Relaxed structures: MgAg5Ga6

Films of MgAg5Ga6 with (010) faces were cut to different thicknesses. Each has the bulk's composition, and bare surfaces. Indices refer to the conventional cell of the ordered crystal (C2/m). On the hexagonal axes of the simpler crystal in which Mg and Ag aren't told apart, (010) is of the type {11-20}. The in-plane lattice was held at the bulk's, and all atoms relaxed.

MgAg5Ga6 (C2/m), relaxed in PBEsol:
{"group": "C2/m", "cell": {"a": 9.04, "b": 8.826, "c": 5.162, "beta": 100.85}, "sites": [["Ag", "2d", 0, 0.5, 0.5], ["Ag", "4g", 0, 0.3314, 0], ["Ag", "4h", 0, 0.1662, 0.5], ["Ga", "4i", 0.246, 0.5, 0.2605], ["Ga", "8j", 0.2447, 0.3317, 0.7502], ["Mg", "2a", 0, 0, 0]]}

MgAg5Ga6 (C2/m), relaxed in r2SCAN+D3(BJ)-ATM:
{"group": "C2/m", "cell": {"a": 9.079, "b": 8.854, "c": 5.163, "beta": 100.79}, "sites": [["Ag", "2d", 0, 0.5, 0.5], ["Ag", "4g", 0, 0.3312, 0], ["Ag", "4h", 0, 0.1662, 0.5], ["Ga", "4i", 0.2471, 0.5, 0.2605], ["Ga", "8j", 0.2458, 0.3323, 0.7512], ["Mg", "2a", 0, 0, 0]]}

The (010) surface of MgAg5Ga6 (C2/m), 4.4 Å film, relaxed in r2SCAN:
12
Lattice="5.1969 0.0006 0 -1.7126 8.9467 0 0 0 15.9757" pbc="T T F"
Ga 3.433 2.179 6.414
Ga 0.051 6.768 6.414
Ag 0 0 6.543
Ag 1.742 4.474 6.55
Ag 2.598 0 7.988
Ga 0.888 2.195 7.988
Mg -0.856 4.473 7.988
Ga 2.596 6.752 7.988
Ag 0 0 9.433
Ag 1.742 4.474 9.426
Ga 3.433 2.179 9.561
Ga 0.051 6.768 9.561

The (010) surface of MgAg5Ga6 (C2/m), 4.4 Å film, relaxed in PBEsol:
12
Lattice="5.1617 -0.0001 0 -1.7021 8.8786 0 0 0 15.9757" pbc="T T F"
Ga 3.401 2.149 6.42
Ga 0.058 6.729 6.42
Ag 0 0 6.568
Ag 1.73 4.439 6.575
Ag 2.581 0 7.988
Ga 0.879 2.17 7.988
Mg -0.851 4.439 7.988
Ga 2.581 6.708 7.988
Ag 0 0 9.408
Ag 1.73 4.439 9.401
Ga 3.401 2.149 9.555
Ga 0.058 6.729 9.555

The (010) surface of MgAg5Ga6 (C2/m), 4.4 Å film, relaxed in r2SCAN+D3(BJ)-ATM:
12
Lattice="5.164 0.001 0 -1.701 8.9168 0 0 0 15.9757" pbc="T T F"
Ga 3.41 2.175 6.415
Ga 0.053 6.742 6.415
Ag 0 0 6.54
Ag 1.731 4.459 6.548
Ag 2.582 0.001 7.988
Ga 0.878 2.188 7.988
Mg -0.85 4.458 7.988
Ga 2.585 6.73 7.988
Ag 0 0 9.436
Ag 1.731 4.459 9.427
Ga 3.41 2.175 9.561
Ga 0.053 6.742 9.561

The (010) surface of MgAg5Ga6 (C2/m), 8.8 Å film, relaxed in r2SCAN:
24
Lattice="5.1969 0.0006 0 -1.7126 8.9467 0 0 0 20.3888" pbc="T T F"
Ag 0 0 6.606
Ga 3.515 2.198 6.613
Ga -0.03 6.749 6.613
Ag 1.742 4.474 6.698
Ag 2.598 0 7.822
Ga 0.92 2.206 7.907
Ga 2.565 6.742 7.907
Mg -0.856 4.473 7.974
Ag 0 0 9.49
Ga 3.469 2.214 9.547
Ga 0.015 6.733 9.547
Ag 1.742 4.474 9.553
Ag 2.598 0 10.836
Ga 0.872 2.26 10.842
Ga 2.613 6.688 10.842
Ag -0.856 4.473 10.899
Mg 0 0 12.415
Ga 3.421 2.268 12.482
Ga 0.063 6.679 12.482
Ag 1.742 4.474 12.567
Ag 2.598 0 13.691
Ga 0.826 2.276 13.776
Ag -0.856 4.473 13.783
Ga 2.658 6.672 13.776

The (010) surface of MgAg5Ga6 (C2/m), 8.8 Å film, relaxed in PBEsol:
24
Lattice="5.1617 -0.0001 0 -1.7021 8.8786 0 0 0 20.3888" pbc="T T F"
Ag 0 0 6.649
Ga 3.473 2.164 6.577
Ga -0.014 6.714 6.577
Ag 1.73 4.439 6.71
Ag 2.581 0 7.876
Ga 0.911 2.186 7.91
Ga 2.548 6.692 7.91
Mg -0.851 4.439 7.974
Ag 0 0 9.512
Ga 3.445 2.185 9.533
Ag 1.73 4.439 9.541
Ga 0.015 6.693 9.533
Ag 2.581 0 10.848
Ga 0.866 2.254 10.856
Ag -0.851 4.439 10.877
Ga 2.594 6.625 10.856
Mg 0 0 12.415
Ga 3.399 2.253 12.479
Ag 1.73 4.439 12.513
Ga 0.06 6.625 12.479
Ag 2.581 0 13.679
Ag -0.851 4.439 13.74
Ga 0.837 2.275 13.811
Ga 2.622 6.604 13.811

The (010) surface of MgAg5Ga6 (C2/m), 8.8 Å film, relaxed in r2SCAN+D3(BJ)-ATM:
24
Lattice="5.164 0.001 0 -1.701 8.9168 0 0 0 20.3888" pbc="T T F"
Ag 0 0 6.609
Ga 3.489 2.192 6.611
Ga -0.026 6.726 6.611
Ag 1.731 4.459 6.697
Ag 2.582 0.001 7.845
Ga 0.911 2.199 7.915
Ga 2.552 6.719 7.915
Mg -0.85 4.458 7.983
Ag 0 0 9.494
Ga 3.447 2.207 9.544
Ag 1.731 4.459 9.547
Ga 0.016 6.71 9.544
Ag 2.582 0.001 10.842
Ga 0.867 2.252 10.845
Ga 2.596 6.666 10.845
Ag -0.85 4.458 10.895
Mg 0 0 12.406
Ga 3.402 2.261 12.473
Ag 1.731 4.459 12.543
Ga 0.061 6.657 12.473
Ag 2.582 0.001 13.692
Ga 0.825 2.267 13.778
Ag -0.85 4.458 13.78
Ga 2.638 6.65 13.778

The (010) surface of MgAg5Ga6 (C2/m), 13.2 Å film, relaxed in r2SCAN:
36
Lattice="5.1969 0.0006 0 -1.7126 8.9467 0 0 0 24.8019" pbc="T T F"
Ag 0 0 6.553
Ga 3.501 2.194 6.615
Ag 1.742 4.474 6.613
Ga -0.017 6.753 6.615
Ga 0.898 2.211 7.716
Ga 2.586 6.736 7.716
Ag 2.598 0 7.906
Mg -0.856 4.473 7.997
Ag 0 0 9.495
Ga 3.424 2.197 9.479
Ag 1.742 4.474 9.495
Ga 0.06 6.75 9.479
Ga 0.836 2.268 10.78
Ga 2.649 6.68 10.78
Ag -0.856 4.473 10.947
Ag 2.598 0 10.956
Mg 0 0 12.401
Ga 3.325 2.261 12.401
Ag 1.742 4.474 12.401
Ga 0.159 6.686 12.401
Ag 2.598 0 13.846
Ag -0.856 4.473 13.855
Ga 0.836 2.268 14.021
Ga 2.649 6.68 14.021
Ag 0 0 15.307
Ga 3.424 2.197 15.323
Ag 1.742 4.474 15.307
Ga 0.06 6.75 15.323
Mg -0.856 4.473 16.805
Ag 2.598 0 16.895
Ga 0.898 2.211 17.086
Ga 2.586 6.736 17.086
Ag 0 0 18.249
Ga 3.501 2.194 18.187
Ag 1.742 4.474 18.188
Ga -0.017 6.753 18.187

The (010) surface of MgAg5Ga6 (C2/m), 13.2 Å film, relaxed in PBEsol:
36
Lattice="5.1617 -0.0001 0 -1.7021 8.8786 0 0 0 24.8019" pbc="T T F"
Ag 0 0 6.639
Ga 3.467 2.166 6.61
Ga -0.007 6.712 6.61
Ag 1.73 4.439 6.687
Ga 0.895 2.187 7.815
Ga 2.564 6.691 7.815
Ag 2.581 0 7.951
Mg -0.851 4.439 8.018
Ag 0 0 9.538
Ga 3.414 2.171 9.482
Ag 1.73 4.439 9.534
Ga 0.045 6.707 9.482
Ga 0.83 2.257 10.832
Ga 2.629 6.621 10.832
Ag 2.581 0 10.967
Ag -0.851 4.439 10.952
Mg 0 0 12.401
Ga 3.34 2.253 12.401
Ag 1.73 4.439 12.401
Ga 0.12 6.625 12.401
Ag 2.581 0 13.835
Ag -0.851 4.439 13.85
Ga 0.83 2.257 13.97
Ga 2.629 6.621 13.97
Ag 0 0 15.264
Ga 3.414 2.171 15.32
Ag 1.73 4.439 15.268
Ga 0.045 6.707 15.32
Mg -0.851 4.439 16.784
Ag 2.581 0 16.851
Ga 0.895 2.187 16.987
Ga 2.564 6.691 16.987
Ag 1.73 4.439 18.114
Ag 0 0 18.163
Ga 3.467 2.166 18.192
Ga -0.007 6.712 18.192

The (010) surface of MgAg5Ga6 (C2/m), 13.2 Å film, relaxed in r2SCAN+D3(BJ)-ATM:
36
Lattice="5.164 0.001 0 -1.701 8.9168 0 0 0 24.8019" pbc="T T F"
Ag 0 0 6.574
Ga 3.476 2.189 6.627
Ag 1.731 4.459 6.633
Ga -0.013 6.729 6.627
Ga 0.89 2.204 7.755
Ga 2.573 6.713 7.755
Ag 2.582 0.001 7.932
Mg -0.85 4.458 8.013
Ag 0 0 9.511
Ga 3.408 2.192 9.487
Ag 1.731 4.459 9.508
Ga 0.055 6.726 9.487
Ga 0.832 2.259 10.802
Ga 2.631 6.659 10.802
Ag 2.582 0.001 10.962
Ag -0.85 4.458 10.95
Mg 0 0 12.401
Ga 3.317 2.253 12.401
Ag 1.731 4.459 12.401
Ga 0.146 6.665 12.401
Ag 2.582 0.001 13.84
Ag -0.85 4.458 13.852
Ga 0.832 2.259 14
Ga 2.631 6.659 14
Ag 0 0 15.29
Ga 3.408 2.192 15.315
Ag 1.731 4.459 15.294
Ga 0.055 6.726 15.315
Mg -0.85 4.458 16.789
Ag 2.582 0.001 16.87
Ga 0.89 2.204 17.047
Ga 2.573 6.713 17.047
Ag 0 0 18.228
Ga 3.476 2.189 18.174
Ag 1.731 4.459 18.169
Ga -0.013 6.729 18.174
